Trigonal SnGeBi2Se5 from first principles

SnGeBi2Se5 was modelled from SnGeBi2Te5 (R3m; itself made from Ge2Bi2Te5 by substitution) by replacing Te by Se.

We optimised the atoms and lattice with plane-wave rev-vdW-DF2 in VASP, keeping the symmetry.

Computing times, on virtual CPUs of a shared server
Method | k-points | One run
rev-vdW-DF2 (VASP) | 9×9×9 | 2.4 min on 12 CPUs
One run is the wall time to compute the 9-atom cell from scratch, at fixed geometry with those k-points, plus any analysis of its bands, orbitals and charges, which differs between methods.

Property | rev-vdW-DF2
Formation energy (eV/atom) | −0.341
Volume per atom (Å³) | 27.84

It has no band gap in rev-vdW-DF2.

The crystal is trigonal (R3m). Its primitive cell in POSCAR format:
SnGeBi2Se5
1.0
2.0532 -3.5563 0
-2.0532 -3.5563 0
0 2.3709 -17.1588
Ge Sn Se Bi
1 1 5 2
Direct
0.5061 0.5061 0.5184
0.9097 0.9097 0.7291
0.397 0.397 0.1911
0.1978 0.1978 0.5933
0.7995 0.7995 0.3986
0.9934 0.9934 0.9803
0.605 0.605 0.8149
0.1005 0.1005 0.3014
0.6909 0.6909 0.0727

Sn has 6 Se at 2.79 to 3.32 Å; Ge has 6 Se at 2.70 to 3.14 Å; Bi has 6 Se at 2.85 to 3.12 Å.